Relaxed structures: Co3NiGeSi3

In Co3NiGeSi3, every Ni atom was replaced by Ru, Pd or Pt. Each began in the structure of Co3NiGeSi3, and the atoms and the lattice relaxed within its symmetry.

Co3NiGeSi3 (Pm), relaxed in revPBE (SIESTA):
{"group": "Pm", "cell": {"a": 5.37, "b": 3.088, "c": 5.996, "beta": 90.11}, "sites": [["Co", "1a", 0.0083, 0, 0.7979], ["Co", "1b", 0.0034, 0.5, 0.2002], ["Co", "1b", 0.4891, 0.5, 0.3124], ["Ge", "1a", 0.6904, 0, 0.069], ["Ni", "1a", 0.5019, 0, 0.6909], ["Si", "1a", 0.1825, 0, 0.4338], ["Si", "1b", 0.3053, 0.5, 0.9344], ["Si", "1b", 0.8191, 0.5, 0.5615]]}

Co3PdGeSi3 (Pm), relaxed in PBEsol (VASP):
{"group": "Pm", "cell": {"a": 5.278, "b": 3.16, "c": 5.985, "beta": 90.51}, "sites": [["Co", "1a", 0.0065, 0, 0.7991], ["Co", "1b", 0.4907, 0.5, 0.3023], ["Co", "1b", 0.998, 0.5, 0.2044], ["Ge", "1a", 0.6944, 0, 0.0802], ["Pd", "1a", 0.503, 0, 0.6908], ["Si", "1a", 0.1796, 0, 0.419], ["Si", "1b", 0.2951, 0.5, 0.9442], ["Si", "1b", 0.8327, 0.5, 0.56]]}

Co3PdGeSi3 (Pm), relaxed in revPBE (SIESTA):
{"group": "Pm", "cell": {"a": 5.412, "b": 3.188, "c": 6.104, "beta": 90.58}, "sites": [["Co", "1a", 0.0078, 0, 0.7987], ["Co", "1b", 0.0002, 0.5, 0.204], ["Co", "1b", 0.4886, 0.5, 0.3038], ["Ge", "1a", 0.6943, 0, 0.0791], ["Pd", "1a", 0.5029, 0, 0.6895], ["Si", "1a", 0.1774, 0, 0.4219], ["Si", "1b", 0.2956, 0.5, 0.9455], ["Si", "1b", 0.8331, 0.5, 0.5575]]}

Co3PtGeSi3 (Pm), relaxed in PBEsol (VASP):
{"group": "Pm", "cell": {"a": 5.247, "b": 3.219, "c": 5.957, "beta": 90.33}, "sites": [["Co", "1a", 0.0056, 0, 0.7967], ["Co", "1b", 0.4908, 0.5, 0.3027], ["Co", "1b", 0.9979, 0.5, 0.2046], ["Ge", "1a", 0.6951, 0, 0.0847], ["Pt", "1a", 0.5018, 0, 0.692], ["Si", "1a", 0.1783, 0, 0.4149], ["Si", "1b", 0.2978, 0.5, 0.9427], ["Si", "1b", 0.8326, 0.5, 0.5617]]}

Co3PtGeSi3 (Pm), relaxed in revPBE (SIESTA):
{"group": "Pm", "cell": {"a": 5.349, "b": 3.27, "c": 6.059, "beta": 90.32}, "sites": [["Co", "1a", 0.0061, 0, 0.7957], ["Co", "1b", 0.0005, 0.5, 0.2048], ["Co", "1b", 0.489, 0.5, 0.3039], ["Ge", "1a", 0.6953, 0, 0.0853], ["Pt", "1a", 0.5015, 0, 0.6906], ["Si", "1a", 0.1761, 0, 0.417], ["Si", "1b", 0.2992, 0.5, 0.942], ["Si", "1b", 0.8323, 0.5, 0.5606]]}

Co3PtGeSi3 (Pm), held on the lattice of Co3NiGeSi3, relaxed in PBEsol (VASP):
{"group": "Pm", "cell": {"a": 5.209, "b": 3.095, "c": 5.866, "beta": 90.1}, "sites": [["Co", "1a", 0.007, 0, 0.7993], ["Co", "1b", 0.4896, 0.5, 0.3051], ["Co", "1b", 0.996, 0.5, 0.2013], ["Ge", "1a", 0.6929, 0, 0.0818], ["Pt", "1a", 0.5029, 0, 0.6903], ["Si", "1a", 0.1781, 0, 0.416], ["Si", "1b", 0.2988, 0.5, 0.9468], ["Si", "1b", 0.8347, 0.5, 0.5593]]}

Co3PtGeSi3 (Pm), held on the lattice of Co3NiGeSi3, relaxed in revPBE (SIESTA):
{"group": "Pm", "cell": {"a": 5.369, "b": 3.088, "c": 5.995, "beta": 90.11}, "sites": [["Co", "1a", 0.0077, 0, 0.7992], ["Co", "1b", 0.4877, 0.5, 0.3066], ["Co", "1b", 0.9989, 0.5, 0.2005], ["Ge", "1a", 0.6933, 0, 0.0792], ["Pt", "1a", 0.5021, 0, 0.6889], ["Si", "1a", 0.1766, 0, 0.421], ["Si", "1b", 0.3001, 0.5, 0.9488], ["Si", "1b", 0.8336, 0.5, 0.5559]]}
